Relaxed structures: NbCo3

The amount of V in NbCo3 was varied, by putting it in place of one Nb atom in cells of 24 and 16 atoms. In each cell the atoms and the lattice relaxed.

NbCo3 (P63/mmc), relaxed in PBE (Quantum ESPRESSO):
{"group": "P6_3/mmc", "cell": {"a": 5.165, "c": 4.145}, "sites": [["Co", "6h", 0.158, 0.3159, 0.25], ["Nb", "2d", "1/3", "2/3", 0.75]]}

V substituting for Nb in NbCo3 (P63/mmc), 25% V, spin-polarized, relaxed in PBE (Quantum ESPRESSO) (doubtful):
{"group": "P-6m2", "cell": {"a": 5.142, "c": 8.282}, "sites": [["Co", "3j", 0.1601, 0.3201, 0], ["Co", "3k", 0.1581, 0.3163, 0.5], ["Co", "6n", 0.324, 0.162, 0.2447], ["Nb", "1f", "2/3", "1/3", 0.5], ["Nb", "2h", "1/3", "2/3", 0.2527], ["V", "1e", "2/3", "1/3", 0]]}
